Relaxed structures: TaP

Hydrostatic pressure was applied to TaP. The atoms and the lattice relaxed at each pressure.

TaP (P63/mmc), at 2.5 GPa, relaxed in PBE (VASP):
{"group": "P6_3/mmc", "cell": {"a": 3.278, "c": 6.721}, "sites": [["P", "2c", "1/3", "2/3", 0.25], ["Ta", "2a", 0, 0, 0]]}

TaP (P63/mmc), at 5 GPa, relaxed in PBE (VASP):
{"group": "P6_3/mmc", "cell": {"a": 3.262, "c": 6.709}, "sites": [["P", "2c", "1/3", "2/3", 0.25], ["Ta", "2a", 0, 0, 0]]}

TaP (P63/mmc), at 7.5 GPa, relaxed in PBE (VASP):
{"group": "P6_3/mmc", "cell": {"a": 3.246, "c": 6.698}, "sites": [["P", "2c", "1/3", "2/3", 0.25], ["Ta", "2a", 0, 0, 0]]}
